Relaxed structures from a DFT study of Al on Si's site in Si3N4 (P31c)

They can include metastable forms and reference structures, such as a clean host or a free molecule. Learned potentials proposed many of the starting structures, and made any amorphous part.

A periodic cell (96 N and 72 Si atoms), relaxed in r2SCAN:
168
Lattice="0 13.4278 0 11.6288 6.7139 0 -3.8763 6.7139 -11.2395" pbc="T T T"
N -2.669 8.851 -11.023
N 1.247 11.314 -11.023
N -2.454 13.405 -11.023
N 5.299 13.405 -11.023
N 1.207 15.565 -11.023
N -2.629 18.028 -11.023
N 5.123 18.028 -11.023
N 1.422 20.119 -11.023
N 5.083 22.278 -11.023
N 2.717 9.334 -9.707
N -1.689 11.114 -9.707
N 2.849 13.122 -9.707
N -1.159 16.048 -9.707
N 6.593 16.048 -9.707
N 2.187 17.828 -9.707
N -1.028 19.836 -9.707
N 6.725 19.836 -9.707
N 6.063 24.542 -9.707
Si 1.317 12.305 -9.598
Si -1.63 12.849 -9.598
Si 6.122 12.849 -9.598
N 0 13.428 -9.594
N 7.753 13.428 -9.594
Si 0.314 15.129 -9.598
Si 8.066 15.129 -9.598
Si -2.559 19.019 -9.598
Si 5.193 19.019 -9.598
Si 2.246 19.562 -9.598
N 3.876 20.142 -9.594
Si 4.19 21.843 -9.598
N 0 8.952 -8.743
N 3.876 15.666 -8.743
N 7.753 22.38 -8.743
Si -0.221 7.265 -8.43
Si 1.572 9.604 -8.43
Si -1.35 9.987 -8.43
Si 3.655 13.979 -8.43
Si -2.304 16.317 -8.43
Si 5.448 16.318 -8.43
Si 2.526 16.701 -8.43
Si 7.531 20.692 -8.43
Si 6.402 23.415 -8.43
N -2.629 8.828 -8.213
N 1.207 11.291 -8.213
N -2.454 13.451 -8.213
N 5.299 13.451 -8.213
N 1.247 15.542 -8.213
N -2.669 18.005 -8.213
N 5.083 18.005 -8.213
N 1.422 20.165 -8.213
N 5.123 22.255 -8.213
N -1.028 7.02 -6.898
N 2.187 9.028 -6.898
N -1.159 10.808 -6.898
N 6.593 10.808 -6.898
N 2.849 13.734 -6.898
N -1.689 15.742 -6.898
N 6.063 15.742 -6.898
N 2.717 17.522 -6.898
N 6.725 20.448 -6.898
Si 2.246 7.293 -6.788
Si 0.314 11.726 -6.788
Si 8.066 11.726 -6.788
N 0 13.428 -6.784
N 7.753 13.428 -6.784
Si -1.63 14.007 -6.788
Si 6.122 14.007 -6.788
Si 1.317 14.55 -6.788
Si 9.069 14.55 -6.788
Si 4.19 18.44 -6.788
N 3.876 20.142 -6.784
Si 5.193 21.264 -6.788
N 3.876 11.19 -5.933
N 0 17.904 -5.933
N 7.753 17.904 -5.933
Si -0.221 6.163 -5.62
Si 2.526 10.154 -5.62
Si 5.448 10.538 -5.62
Si 3.655 12.877 -5.62
Si -1.35 16.868 -5.62
Si 6.402 16.868 -5.62
Si 1.572 17.252 -5.62
Si 9.324 17.252 -5.62
Si 7.531 19.591 -5.62
N 1.422 6.691 -5.403
N 5.083 8.851 -5.403
N 1.247 11.314 -5.403
N 8.999 11.314 -5.403
N 5.299 13.405 -5.403
N 1.207 15.565 -5.403
N 8.96 15.565 -5.403
N 5.123 18.028 -5.403
N 9.175 20.119 -5.403
N -1.159 2.62 -4.088
N -1.028 6.408 -4.088
N 2.717 9.334 -4.088
N 6.063 11.114 -4.088
N 2.849 13.122 -4.088
N 6.593 16.048 -4.088
N 2.187 17.828 -4.088
N 9.94 17.828 -4.088
N 6.725 19.836 -4.088
Si 2.246 6.135 -3.978
N 3.876 6.714 -3.974
Si 4.19 8.415 -3.978
Si 1.317 12.305 -3.978
Si 9.069 12.305 -3.978
Si 6.122 12.849 -3.978
N 0 13.428 -3.974
N 7.753 13.428 -3.974
Si 0.314 15.129 -3.978
Si 8.066 15.129 -3.978
Si 5.193 19.019 -3.978
Si 9.998 19.562 -3.978
N 0 8.952 -3.123
N 7.753 8.952 -3.123
N 3.876 15.666 -3.123
Si -0.222 7.265 -2.811
Si 7.531 7.265 -2.811
Si 1.572 9.604 -2.811
Si 9.324 9.604 -2.811
Si 6.402 9.987 -2.811
Si 3.655 13.979 -2.811
Si 5.448 16.317 -2.811
Si 2.526 16.701 -2.811
Si 10.279 16.701 -2.811
N 1.422 6.737 -2.593
N 5.123 8.828 -2.593
N 1.207 11.291 -2.593
N 8.96 11.291 -2.593
N 5.299 13.451 -2.593
N 1.247 15.542 -2.593
N 8.999 15.541 -2.593
N 5.083 18.005 -2.593
N 9.175 20.165 -2.593
N 2.717 4.094 -1.278
N 6.725 7.02 -1.278
N 2.187 9.028 -1.278
N 9.94 9.028 -1.278
N 6.593 10.808 -1.278
N 2.849 13.734 -1.278
N 10.601 13.734 -1.278
N 6.063 15.742 -1.278
N 10.469 17.522 -1.278
Si 4.19 5.012 -1.168
N 3.876 6.714 -1.164
Si 2.246 7.293 -1.168
Si 9.998 7.293 -1.168
Si 5.193 7.836 -1.168
Si 0.314 11.726 -1.168
Si 8.066 11.726 -1.168
N 0 13.428 -1.164
N 7.753 13.428 -1.164
Si 6.122 14.007 -1.168
Si 1.317 14.55 -1.168
Si 9.069 14.55 -1.168
N 0 4.476 -0.313
N 3.876 11.19 -0.313
N 7.752 17.904 -0.313
Si 1.572 3.824 -0.001
Si 7.531 6.163 -0.001
Si 2.526 10.154 -0.001
Si 10.279 10.154 -0.001
Si 5.448 10.538 -0.001
Si 3.655 12.877 -0.001
Si 11.407 12.877 -0.001
Si 6.402 16.868 -0.001
Si 9.324 17.252 -0.001

A periodic cell (1 Al, 96 N and 71 Si atoms, atomic moments summing to 0.7 μB), relaxed in r2SCAN:
168
Lattice="0 13.4278 0 11.6288 6.7139 0 -3.8763 6.7139 -11.2395" pbc="T T T"
Si -2.305 10.538 -11.238
Si 7.554 19.593 -11.23
N 5.109 17.96 -11.073
N -2.659 8.846 -11.016
N 1.245 11.327 -11.025
N -2.416 13.39 -11.045
N 5.305 13.408 -11.023
N 1.209 15.566 -11.031
N -2.63 18.026 -11.019
N 1.399 20.125 -11.021
N 5.072 22.291 -11.02
N 2.709 9.388 -9.705
N -1.685 11.116 -9.705
N 2.857 13.118 -9.707
N 6.595 16.038 -9.705
N -1.151 16.054 -9.705
N 2.18 17.831 -9.708
N -1.036 19.84 -9.708
N 6.811 19.888 -9.725
N 6.066 24.545 -9.711
Si 1.323 12.311 -9.597
Si -1.619 12.852 -9.604
Si 6.121 12.851 -9.595
N 0.013 13.435 -9.604
N 7.752 13.427 -9.583
Si 0.322 15.136 -9.599
Si 8.063 15.133 -9.595
Si -2.562 19.02 -9.595
Al 5.225 19.008 -9.581
Si 2.204 19.563 -9.593
N 3.803 20.206 -9.583
Si 4.167 21.891 -9.592
N -0.006 8.958 -8.741
N 3.879 15.653 -8.737
N 7.769 22.402 -8.727
Si -0.241 7.274 -8.429
Si 1.56 9.621 -8.432
Si -1.357 9.993 -8.426
Si 3.659 13.973 -8.426
Si -2.291 16.328 -8.424
Si 5.453 16.313 -8.415
Si 2.538 16.701 -8.43
Si 7.562 20.704 -8.45
Si 6.413 23.421 -8.434
N -2.63 8.826 -8.206
N 1.2 11.302 -8.209
N 5.3 13.438 -8.203
N -2.424 13.468 -8.215
N 1.253 15.541 -8.213
N -2.656 18.016 -8.205
N 1.393 20.158 -8.203
N 5.122 22.271 -8.215
N 5.098 17.952 -8.126
N -1.034 7.025 -6.893
N 2.184 9.03 -6.906
N -1.164 10.81 -6.891
N 6.596 10.815 -6.9
N 2.851 13.73 -6.893
N -1.678 15.749 -6.893
N 6.077 15.718 -6.884
N 2.699 17.52 -6.89
N 6.741 20.46 -6.906
Si 2.234 7.298 -6.799
Si 0.308 11.73 -6.784
Si 8.072 11.724 -6.784
N 0.006 13.431 -6.779
N 7.754 13.423 -6.762
Si -1.621 14.015 -6.787
Si 6.121 13.997 -6.777
Si 1.322 14.551 -6.788
Si 9.065 14.554 -6.779
Si 4.191 18.401 -6.777
N 3.878 20.135 -6.826
Si 5.214 21.267 -6.804
N 3.873 11.187 -5.936
N -0.003 17.907 -5.926
N 7.748 17.904 -5.928
Si -0.223 6.166 -5.622
Si 2.522 10.154 -5.625
Si 5.447 10.538 -5.631
Si 3.654 12.874 -5.618
Si -1.35 16.87 -5.616
Si 6.398 16.863 -5.622
Si 1.564 17.249 -5.617
Si 9.318 17.251 -5.616
Si 7.535 19.595 -5.63
N 1.425 6.693 -5.41
N 5.08 8.847 -5.415
N 1.245 11.313 -5.401
N 9 11.315 -5.4
N 5.298 13.397 -5.393
N 1.208 15.562 -5.401
N 8.958 15.562 -5.392
N 5.111 18.015 -5.377
N 9.182 20.116 -5.406
N -1.157 2.617 -4.091
N -1.026 6.409 -4.088
N 2.716 9.332 -4.093
N 6.06 11.107 -4.095
N 2.851 13.118 -4.085
N 6.594 16.05 -4.078
N 2.183 17.826 -4.085
N 9.938 17.824 -4.085
N 6.728 19.838 -4.092
Si 2.242 6.129 -3.987
N 3.879 6.711 -4.01
Si 4.19 8.42 -3.989
Si 1.317 12.304 -3.976
Si 9.075 12.302 -3.976
Si 6.115 12.838 -3.969
N 0 13.425 -3.972
Si 0.314 15.127 -3.977
Si 8.064 15.136 -3.966
Si 5.205 19.015 -3.975
Si 9.998 19.559 -3.979
N 7.75 13.427 -3.939
N 7.756 8.949 -3.122
N 0.002 8.952 -3.125
N 3.876 15.666 -3.12
Si -0.218 7.264 -2.811
Si 7.538 7.262 -2.814
Si 1.574 9.604 -2.812
Si 9.332 9.598 -2.81
Si 6.402 9.984 -2.818
Si 3.652 13.979 -2.808
Si 5.446 16.32 -2.808
Si 2.523 16.7 -2.808
Si 10.28 16.699 -2.809
N 1.431 6.742 -2.606
N 5.124 8.822 -2.606
N 1.211 11.29 -2.592
N 8.947 11.285 -2.61
N 5.3 13.452 -2.585
N 1.247 15.538 -2.592
N 9.001 15.535 -2.582
N 5.088 18.009 -2.588
N 9.176 20.154 -2.593
N 2.72 4.092 -1.278
N 6.732 7.027 -1.28
N 2.192 9.029 -1.281
N 9.971 9.012 -1.296
N 6.57 10.817 -1.296
N 2.842 13.732 -1.281
N 10.614 13.735 -1.279
N 6.063 15.745 -1.272
N 10.475 17.519 -1.278
Si 4.188 5.012 -1.169
N 3.887 6.716 -1.195
Si 2.257 7.295 -1.181
Si 10.004 7.289 -1.173
Si 5.202 7.839 -1.176
Si 0.318 11.723 -1.167
Si 8.071 11.689 -1.164
N 0.004 13.422 -1.16
Si 6.11 14.014 -1.154
Si 1.314 14.552 -1.165
N 7.753 13.421 -1.113
Si 9.091 14.55 -1.15
N 0.008 4.472 -0.316
N 3.87 11.192 -0.315
N 7.755 17.915 -0.327
Si 7.538 6.172 -0.002
Si 10.272 10.149 -0.008
Si 2.525 10.153 0.001
Si 5.444 10.541 -0.006
Si 3.638 12.875 -0.003
Si 6.4 16.89 -0.008
Si 9.325 17.262 -0.005

A periodic cell (1 Al, 48 N and 35 Si atoms, charge -1), relaxed in HSE06:
84
Lattice="3.8763 -6.7139 5.6197 -7.7525 0 5.6197 -3.8763 -6.7139 -5.6197" pbc="T T T"
N -3.879 -6.716 -3.98
N -2.673 -8.855 -2.613
N -6.333 -6.696 -2.594
N -2.624 -4.609 -2.593
N -1.645 -11.122 -1.292
N -5.058 -9.312 -1.293
N -8.79 -6.418 -1.284
N -1.031 -6.409 -1.273
N -5.55 -4.426 -1.264
N -1.165 -2.617 -1.277
Si -3.553 -8.436 -1.17
N -3.873 -6.729 -1.175
Si -5.503 -6.154 -1.162
Si -2.565 -5.6 -1.158
Si -1.36 -9.986 0
Si -6.18 -9.595 -0.003
Si -7.99 -7.273 -0.004
Si -0.214 -7.261 0.014
Si -5.234 -3.265 -0.008
Si -2.317 -2.885 -0.004
N -2.647 -8.895 0.168
N -6.356 -6.748 0.207
N -2.688 -4.566 0.212
N -1.162 -10.819 1.536
N -5.572 -9.023 1.533
N -8.792 -7.014 1.527
N -0.958 -6.972 1.519
N -5.036 -4.041 1.539
N -1.689 -2.313 1.523
Si 0.309 -11.726 1.642
Si -10.317 -7.839 1.636
Si -5.52 -7.277 1.638
N -3.957 -6.647 1.648
Si -3.589 -5.002 1.643
Si -1.633 -0.579 1.639
Al -2.567 -7.829 1.656
N -3.874 -11.198 2.506
N -7.757 -4.474 2.502
N 0.01 -4.459 2.521
Si -4.099 -12.877 2.81
Si -2.3 -10.539 2.831
Si -5.209 -10.143 2.813
Si -7.99 -6.162 2.816
Si -0.206 -6.154 2.794
Si -6.185 -3.82 2.808
Si 1.584 -3.825 2.814
Si -9.106 -3.441 2.812
Si -1.35 -3.436 2.808
N -6.493 -11.312 3.022
N -6.358 -6.698 3.029
N 1.441 -6.676 3.024
N -2.63 -4.59 3.02
N -6.553 -2.136 3.037
N -2.652 -8.902 3.11
N -1.015 -6.39 4.338
N -5.564 -4.407 4.334
Si -6.436 -12.299 4.45
N -5.047 -9.331 4.352
Si -5.496 -6.147 4.432
Si 2.257 -6.131 4.448
Si -2.555 -5.591 4.437
Si -3.558 -8.431 4.461
N -3.864 -6.719 4.457
Si -7.443 -1.702 4.456
N -7.754 -8.953 5.313
N -0.007 -8.942 5.296
N -3.884 -2.243 5.308
Si -6.191 -9.596 5.623
Si -0.224 -7.258 5.61
Si -5.225 -3.285 5.615
N -6.543 -11.29 5.839
N -6.302 -6.756 5.815
N 1.423 -6.738 5.83
N -2.669 -4.573 5.828
N -6.501 -2.12 5.831
N -2.64 -8.832 5.862
N -5.032 -4.1 7.147
N -5.565 -9.027 7.158
N -1.025 -7.023 7.15
Si -2.557 -7.838 7.27
Si -5.503 -7.29 7.256
N -3.868 -6.712 7.272
Si -3.554 -5.011 7.258
N -3.869 -6.716 10.083

A periodic cell (1 Al, 48 N and 35 Si atoms, net moment 1 μB), relaxed in HSE06:
84
Lattice="3.8763 -6.7139 5.6197 -7.7525 0 5.6197 -3.8763 -6.7139 -5.6197" pbc="T T T"
N -3.878 -6.716 -3.934
N -2.673 -8.847 -2.599
N -6.328 -6.698 -2.583
N -2.628 -4.614 -2.58
N -1.643 -11.123 -1.291
N -5.058 -9.316 -1.293
N -8.788 -6.414 -1.281
N -1.023 -6.402 -1.271
N -5.554 -4.424 -1.26
N -1.164 -2.616 -1.278
Si -3.551 -8.456 -1.153
N -3.875 -6.727 -1.055
Si -5.521 -6.143 -1.149
Si -2.546 -5.589 -1.143
Si -1.35 -9.997 0
Si -6.188 -9.605 -0.013
Si -8.002 -7.275 -0.004
Si -0.202 -7.261 0.011
Si -5.237 -3.253 -0.017
Si -2.312 -2.868 -0.007
N -2.642 -8.908 0.176
N -6.362 -6.745 0.218
N -2.682 -4.555 0.221
N -1.157 -10.819 1.542
N -5.575 -9.035 1.53
N -8.794 -7.017 1.531
N -0.942 -6.957 1.514
N -5.045 -4.039 1.535
N -1.689 -2.308 1.525
Si -10.318 -7.842 1.645
Si -5.576 -7.311 1.641
N -3.952 -6.649 1.645
Si -3.581 -4.935 1.644
Si -1.634 -0.577 1.646
Si 0.31 -11.725 1.651
Al -2.508 -7.86 1.661
N -3.876 -11.206 2.505
N -7.76 -4.469 2.499
N 0.018 -4.454 2.519
Si -4.099 -12.883 2.812
Si -2.304 -10.551 2.827
Si -5.215 -10.161 2.814
Si -8 -6.151 2.81
Si -0.188 -6.148 2.791
Si -6.195 -3.808 2.808
Si 1.591 -3.82 2.819
Si -9.111 -3.438 2.812
Si -1.335 -3.429 2.801
N -6.5 -11.322 3.018
N -6.358 -6.691 3.024
N 1.453 -6.677 3.021
N -2.625 -4.586 3.016
N -6.555 -2.127 3.032
N -2.654 -8.912 3.108
N -5.052 -9.339 4.349
N -3.867 -6.719 4.345
N -1.006 -6.388 4.333
N -5.568 -4.4 4.331
Si -3.563 -8.453 4.449
Si -5.51 -6.131 4.427
Si 2.261 -6.13 4.448
Si -2.536 -5.586 4.428
Si -6.436 -12.302 4.451
Si -7.443 -1.701 4.456
N -7.752 -8.952 5.315
N -0.006 -8.939 5.297
N -3.886 -2.243 5.308
Si -6.192 -9.605 5.625
Si -0.216 -7.252 5.612
Si -5.232 -3.279 5.618
N -6.546 -11.298 5.843
N -6.289 -6.755 5.807
N 1.431 -6.735 5.833
N -2.677 -4.583 5.818
N -6.507 -2.115 5.836
N -2.644 -8.82 5.852
N -5.03 -4.09 7.148
N -5.569 -9.03 7.157
N -1.019 -7.026 7.15
N -3.868 -6.712 7.229
Si -2.553 -7.833 7.265
Si -5.5 -7.296 7.252
Si -3.56 -5.009 7.253
N -3.868 -6.717 10.084

A periodic cell (1 Al, 48 N and 35 Si atoms, charge +1), relaxed in HSE06:
84
Lattice="3.8763 -6.7139 5.6197 -7.7525 0 5.6197 -3.8763 -6.7139 -5.6197" pbc="T T T"
N -3.88 -6.718 -3.934
N -2.672 -8.853 -2.602
N -6.326 -6.692 -2.584
N -2.628 -4.611 -2.582
N -1.641 -11.12 -1.3
N -5.057 -9.324 -1.295
N -8.791 -6.418 -1.284
N -1.034 -6.408 -1.283
N -5.549 -4.427 -1.254
N -1.163 -2.611 -1.272
Si -3.562 -8.454 -1.164
N -3.878 -6.731 -1.052
Si -5.523 -6.147 -1.145
Si -2.566 -5.586 -1.146
Si -1.401 -10.031 0.017
Si -6.191 -9.604 -0.015
Si -8.006 -7.278 -0.007
Si -0.183 -7.204 -0.022
Si -5.237 -3.251 -0.017
Si -2.311 -2.869 -0.004
N -2.65 -8.91 0.168
N -6.366 -6.748 0.22
N -2.678 -4.562 0.224
N -1.162 -10.829 1.543
N -5.571 -9.036 1.528
N -8.8 -7.012 1.526
N -0.929 -6.977 1.506
N -5.048 -4.035 1.533
N -1.688 -2.308 1.526
Si -10.319 -7.842 1.639
Si -5.589 -7.314 1.643
Si -3.588 -4.925 1.647
Si -1.635 -0.577 1.648
Si 0.314 -11.734 1.652
Al -2.544 -7.878 1.656
N -3.957 -6.646 1.665
N -3.878 -11.206 2.509
N -7.762 -4.463 2.498
N 0.016 -4.463 2.509
Si -4.099 -12.886 2.814
Si -2.306 -10.566 2.842
Si -5.22 -10.166 2.806
Si -8.005 -6.141 2.793
Si -0.174 -6.143 2.824
Si -6.196 -3.799 2.804
Si 1.594 -3.819 2.8
Si -9.107 -3.437 2.83
Si -1.34 -3.426 2.798
N -6.507 -11.317 3.019
N -6.373 -6.696 3.027
N 1.455 -6.682 3.02
N -2.614 -4.593 3.011
N -6.561 -2.122 3.029
N -2.649 -8.92 3.107
N -5.067 -9.329 4.343
N -3.866 -6.719 4.319
N -1.007 -6.397 4.333
N -5.566 -4.395 4.321
Si -6.432 -12.305 4.445
Si -3.561 -8.448 4.447
Si -5.504 -6.12 4.409
Si -2.534 -5.585 4.426
Si 2.268 -6.142 4.452
Si -7.44 -1.7 4.457
N -0.004 -8.941 5.297
N -3.886 -2.244 5.307
N -7.758 -8.944 5.406
Si -0.217 -7.259 5.619
Si -5.23 -3.278 5.611
Si -6.142 -9.631 5.653
N -6.546 -11.299 5.843
N -2.647 -8.817 5.847
N -6.28 -6.747 5.798
N 1.43 -6.735 5.832
N -2.676 -4.583 5.813
N -6.505 -2.115 5.835
N -1.02 -7.022 7.149
N -5.032 -4.1 7.138
N -5.565 -9.026 7.166
Si -5.491 -7.286 7.247
N -3.866 -6.71 7.218
Si -3.556 -5.009 7.247
Si -2.55 -7.832 7.263
N -3.864 -6.715 10.082

A periodic cell (1 Al, 48 N and 35 Si atoms, charge +1, net moment 2 μB), relaxed in DD-RSH-CAM:
84
Lattice="3.8763 -6.7139 5.6197 -7.7525 0 5.6197 -3.8763 -6.7139 -5.6197" pbc="T T T"
N -3.879 -6.715 -3.946
N -2.682 -8.852 -2.609
N -6.318 -6.681 -2.592
N -2.623 -4.621 -2.589
N -1.636 -11.121 -1.3
N -5.061 -9.319 -1.294
N -8.788 -6.422 -1.286
N -1.029 -6.41 -1.274
N -5.55 -4.425 -1.253
N -1.166 -2.611 -1.273
Si -3.565 -8.451 -1.167
N -3.876 -6.73 -1.053
Si -5.518 -6.147 -1.148
Si -2.567 -5.589 -1.147
Si -1.437 -10.054 0.02
Si -6.193 -9.607 -0.017
Si -8.006 -7.279 -0.004
Si -0.188 -7.161 0.019
Si -5.237 -3.249 -0.014
Si -2.314 -2.866 -0.003
N -2.652 -8.909 0.163
N -6.362 -6.759 0.213
N -2.689 -4.556 0.215
N -1.155 -10.813 1.547
N -5.575 -9.04 1.528
N -8.796 -7.012 1.531
N -0.92 -6.986 1.522
N -5.052 -4.032 1.536
N -1.689 -2.309 1.525
Si 0.319 -11.736 1.646
Si -10.319 -7.84 1.636
Si -5.592 -7.32 1.639
Si -3.585 -4.914 1.645
Si -1.633 -0.578 1.642
Al -2.51 -7.875 1.658
N -3.952 -6.648 1.65
N -3.876 -11.21 2.523
N -7.763 -4.464 2.515
N 0.012 -4.462 2.53
Si -4.095 -12.889 2.813
Si -5.215 -10.168 2.804
Si -8.001 -6.144 2.801
Si -0.182 -6.148 2.816
Si -6.197 -3.801 2.81
Si 1.582 -3.821 2.803
Si -9.11 -3.441 2.835
Si -1.338 -3.428 2.802
Si -2.31 -10.561 2.85
N -6.497 -11.323 3.012
N -6.366 -6.69 3.02
N 1.458 -6.668 3.012
N -2.615 -4.594 3.008
N -6.574 -2.127 3.022
N -2.666 -8.922 3.102
N -5.064 -9.331 4.342
N -3.868 -6.716 4.318
N -1.011 -6.396 4.335
N -5.567 -4.394 4.326
Si -6.432 -12.314 4.436
Si -3.558 -8.438 4.442
Si -5.499 -6.121 4.408
Si 2.268 -6.144 4.444
Si -2.539 -5.586 4.423
Si -7.44 -1.701 4.454
N -0.007 -8.938 5.31
N -3.886 -2.243 5.321
N -7.753 -8.948 5.411
Si -0.217 -7.255 5.617
Si -5.228 -3.277 5.616
Si -6.108 -9.653 5.653
N -6.543 -11.303 5.833
N -2.642 -8.81 5.841
N -6.278 -6.745 5.797
N 1.434 -6.742 5.824
N -2.69 -4.581 5.809
N -6.497 -2.107 5.827
N -5.034 -4.096 7.144
N -5.582 -9.029 7.166
Si -5.492 -7.282 7.248
N -1.02 -7.024 7.151
N -3.867 -6.711 7.223
Si -3.56 -5.01 7.246
Si -2.552 -7.831 7.26
N -3.866 -6.718 10.076

A periodic cell (1 Al, 48 N and 35 Si atoms, charge -1), relaxed in DD-RSH-CAM:
84
Lattice="3.8763 -6.7139 5.6197 -7.7525 0 5.6197 -3.8763 -6.7139 -5.6197" pbc="T T T"
N -3.879 -6.715 -3.986
N -2.682 -8.856 -2.625
N -6.328 -6.686 -2.603
N -2.621 -4.616 -2.601
N -1.649 -11.121 -1.289
N -5.059 -9.317 -1.289
N -8.788 -6.419 -1.279
N -1.029 -6.408 -1.27
N -5.551 -4.421 -1.257
N -1.169 -2.617 -1.273
Si -3.555 -8.435 -1.179
N -3.874 -6.729 -1.179
Si -5.501 -6.15 -1.167
Si -2.565 -5.601 -1.163
Si -1.36 -9.983 0.001
Si -6.181 -9.596 0.003
Si -7.986 -7.273 0.002
Si -0.21 -7.258 0.02
Si -5.232 -3.266 0.003
Si -2.319 -2.888 0.002
N -2.639 -8.886 0.15
N -6.35 -6.756 0.199
N -2.699 -4.566 0.205
N -1.168 -10.817 1.539
N -5.569 -9.024 1.537
N -8.789 -7.011 1.531
N -0.946 -6.965 1.524
N -5.042 -4.046 1.546
N -1.69 -2.316 1.528
Si 0.304 -11.725 1.638
Si -10.316 -7.836 1.631
Si -5.519 -7.275 1.635
N -3.959 -6.647 1.642
Si -3.593 -5.006 1.639
Si -1.632 -0.581 1.635
Al -2.562 -7.828 1.652
N -3.877 -11.199 2.523
N -7.758 -4.473 2.519
N 0.011 -4.459 2.534
Si -4.098 -12.875 2.816
Si -2.306 -10.539 2.838
Si -5.213 -10.147 2.818
Si -7.987 -6.159 2.822
Si -0.2 -6.151 2.799
Si -6.188 -3.819 2.815
Si 1.582 -3.824 2.817
Si -9.106 -3.443 2.817
Si -1.35 -3.441 2.813
N -6.491 -11.322 3.013
N -6.352 -6.686 3.023
N 1.449 -6.668 3.015
N -2.624 -4.601 3.012
N -6.563 -2.136 3.028
N -2.668 -8.906 3.107
N -1.013 -6.396 4.341
N -5.562 -4.403 4.339
Si -6.436 -12.302 4.445
N -5.052 -9.333 4.356
Si -5.494 -6.145 4.431
Si 2.259 -6.13 4.442
Si -2.553 -5.595 4.433
Si -7.445 -1.702 4.449
Si -3.56 -8.434 4.46
N -3.865 -6.721 4.451
N -7.754 -8.95 5.331
N -0.006 -8.944 5.315
N -3.883 -2.242 5.325
Si -6.194 -9.597 5.628
Si -0.221 -7.261 5.616
Si -5.224 -3.28 5.62
N -6.556 -11.29 5.831
N -6.296 -6.762 5.81
N 1.429 -6.748 5.822
N -2.679 -4.572 5.819
N -6.497 -2.109 5.822
N -2.633 -8.825 5.855
N -5.034 -4.099 7.149
N -5.564 -9.03 7.161
N -1.022 -7.019 7.154
Si -2.555 -7.836 7.265
Si -5.498 -7.292 7.251
N -3.866 -6.712 7.265
Si -3.556 -5.012 7.251
N -3.869 -6.717 10.075

A periodic cell (1 Al, 48 N and 35 Si atoms, net moment 1 μB), relaxed in DD-RSH-CAM:
84
Lattice="3.8763 -6.7139 5.6197 -7.7525 0 5.6197 -3.8763 -6.7139 -5.6197" pbc="T T T"
N -3.879 -6.716 -3.939
N -2.684 -8.852 -2.609
N -6.326 -6.686 -2.588
N -2.618 -4.618 -2.588
N -1.646 -11.124 -1.289
N -5.059 -9.318 -1.286
N -8.79 -6.417 -1.278
N -1.026 -6.407 -1.268
N -5.553 -4.421 -1.256
N -1.164 -2.614 -1.272
Si -3.552 -8.454 -1.158
Si -5.516 -6.141 -1.153
Si -2.549 -5.591 -1.149
N -3.874 -6.728 -1.044
Si -1.349 -9.996 0
Si -6.193 -9.606 -0.009
Si -8.005 -7.277 0
Si -0.197 -7.263 0.011
Si -5.234 -3.251 -0.012
Si -2.313 -2.866 -0.001
N -2.633 -8.9 0.164
N -6.36 -6.756 0.209
N -2.69 -4.553 0.212
N -1.16 -10.822 1.54
N -5.572 -9.039 1.532
N -8.793 -7.014 1.534
N -0.935 -6.955 1.515
N -5.053 -4.04 1.538
N -1.688 -2.308 1.53
Si 0.309 -11.727 1.648
Si -10.318 -7.838 1.641
Si -5.593 -7.317 1.64
N -3.954 -6.647 1.644
Si -3.58 -4.916 1.643
Si -1.633 -0.575 1.644
Al -2.495 -7.871 1.66
N -3.876 -11.206 2.518
N -7.761 -4.469 2.513
N 0.018 -4.455 2.531
Si -4.1 -12.881 2.817
Si -2.304 -10.559 2.83
Si -5.215 -10.165 2.818
Si -8.002 -6.148 2.816
Si -0.186 -6.146 2.795
Si -6.2 -3.807 2.815
Si 1.589 -3.822 2.821
Si -9.107 -3.437 2.82
Si -1.33 -3.428 2.807
N -6.494 -11.33 3.012
N -6.357 -6.677 3.019
N 1.456 -6.668 3.013
N -2.614 -4.591 3.012
N -6.564 -2.127 3.026
N -2.666 -8.921 3.105
N -5.054 -9.339 4.349
N -3.868 -6.72 4.32
N -1.008 -6.395 4.332
N -5.565 -4.396 4.334
Si -3.566 -8.451 4.449
Si -5.507 -6.129 4.426
Si 2.261 -6.133 4.445
Si -2.537 -5.591 4.425
Si -6.438 -12.302 4.451
Si -7.442 -1.698 4.453
N -7.751 -8.953 5.329
N -0.005 -8.938 5.31
N -3.886 -2.242 5.32
Si -6.191 -9.601 5.629
Si -0.219 -7.255 5.616
Si -5.229 -3.277 5.623
N -6.557 -11.291 5.838
N -2.636 -8.814 5.845
N -6.285 -6.764 5.802
N 1.432 -6.748 5.827
N -2.688 -4.581 5.81
N -6.498 -2.107 5.829
N -5.034 -4.095 7.149
N -5.565 -9.031 7.161
Si -5.496 -7.296 7.248
N -1.02 -7.02 7.153
N -3.866 -6.711 7.225
Si -3.56 -5.011 7.25
Si -2.553 -7.831 7.26
N -3.868 -6.716 10.079
